Tetragonal Au2CuBi from first principles

The starting structure is a calculated one from the Alexandria database (agm001129922).

Structure relaxed by r2SCAN in the program VASP. Also run on that structure: the hybrid HSE06 (VASP) and RPA@r2SCAN (VASP). Relaxed separately: PBEsol (VASP).

Computing times, on virtual CPUs of a shared Intel Xeon server
Method | k-points | One run
r2SCAN (VASP) | 11×11×5 | not given
r2SCAN (GPAW) | 11×11×5 | 71 s on 8 CPUs
PBEsol (VASP) | 11×11×5 | not given
MS0 (VASP) | 11×11×5 | not given
HSE06 (VASP) | 12×12×6 | not given
RPA@r2SCAN (VASP) | n/a | not given
One run is the wall time to compute the 4-atom cell from scratch, at fixed geometry with those k-points, plus any analysis of its bands, orbitals and charges, which differs between methods. HSE06 (VASP) takes its exact exchange from every second k-point along each axis. The RPA's time for a cell covers about twenty starts of its program, on the primitive cell and several k-meshes, which count as one run.

A machine-learned potential finds that this structure, once disturbed, distorts and gains at least 8 meV per atom. The RPA's numerical error is about 5 meV per atom in a crystal with a clear gap and 15 in one without, or at times three times that, so it doesn't resolve smaller differences. The Fermi velocity is from interpolated bands, which at times puts it 10 to 20% too low. HSE06 tends to make a metal's bands too wide and its moments too large, so a GGA is often nearer to measurement. The density of states is a broadened average over interpolated bands, and can be 20% or more from the value at the Fermi level itself.

Formation energy (eV/atom): r2SCAN gives 0.085, PBEsol gives 0.042, RPA@r2SCAN gives 0.043
Volume per atom (Å³): r2SCAN gives 19.23, PBEsol gives 18.59
Density of states at E_F (states/eV per atom): r2SCAN gives 0.27, HSE06 gives 0.28, PBEsol gives 0.29
Highest phonon at Γ (cm⁻¹): PBEsol gives 160
Mean Fermi velocity (10⁵ m/s): r2SCAN gives 8.9, HSE06 gives 9.8, PBEsol gives 8.5

It has no band gap in r2SCAN. It has none in HSE06 either.

At 0 K, PBEsol finds no imaginary vibration at the zone centre, though the machine-learned potential PET-MAD-S 1.6 finds a vibration that is very soft or unstable. In r2SCAN it is unstable against its elements.

The crystal is tetragonal (P4/mmm). Its primitive cell in JSON:
{"lattice_angstrom": [[3.2517, 0.0, 0.0], [0.0, 3.2517, 0.0], [0.0, 0.0, 7.2733]], "species": ["Cu", "Au", "Au", "Bi"], "fractional": [[0.0, 0.0, 0.0], [0.5, 0.5, 0.1937], [0.5, 0.5, 0.8063], [0.0, 0.0, 0.5]]}